Orthorhombic Ga2Al2BiAs3 from first principles

This crystal was modelled from GaAlSb2 (P-4m2; itself made from AlSb by substitution) by replacing Sb by Bi, then replacing 75% of the Bi by As in an ordered pattern.

The geometry is from PBEsol (GPAW, 500 eV cutoff) under symmetry constraints. Single-point runs followed with r2SCAN (VASP). Values from the machine-learned potential PET-OMat-S follow a separate relaxation.

Computing times, on virtual CPUs of a shared server
Method | k-points | One run
PBEsol (GPAW) | 6×6×6 | 3.6 min on 2 CPUs
r2SCAN (VASP) | 6×6×6 | not given
PET-OMat-S | n/a | under 1 s on 1 CPU
One run is the wall time to compute the 8-atom cell from scratch, at fixed geometry with those k-points, plus any analysis of its bands, orbitals and charges, which differs between methods.

Spin-orbit coupling is left out of the properties listed below, though the crystal holds Bi.

{"space_group": "Fmm2 (No. 42)", "abc_angstrom": [8.268, 8.277, 11.656], "angles": [90, 90, 90], "sites": [["Al", "8c", 0, 0.2676, 0.4939], ["Ga", "8d", 0.2353, 0, 0.2557], ["As", "8b", 0.25, 0.25, 0.3758], ["As", "4a", 0, 0, 0.1253], ["Bi", "4a", 0, 0, 0.624]]}

Property | Method and value
Band gap (eV) | PBEsol gives 0.31, r2SCAN gives 0.74
Formation energy (eV/atom) | PBEsol gives −0.229, PET-OMat-S gives −0.252
Volume per atom (Å³) | PBEsol gives 24.93, PET-OMat-S gives 25.84
Bulk modulus (GPa) | PET-OMat-S gives 53
Harmonic-mean electron mass (m_e) | PBEsol gives 0.028
Harmonic-mean hole mass (m_e) | PBEsol gives 0.07

In PBEsol the gap is direct in this ordered cell; the valence edge is mainly As p and Bi p; the conduction edge is mainly As s and Ga s.

At 0 K, PET-OMat-S finds no imaginary vibration in a supercell of 64 atoms. Its PBEsol energy of mixing from GaAlBi2 and GaAlAs2 in the P-4m2 structure is +31 meV/atom.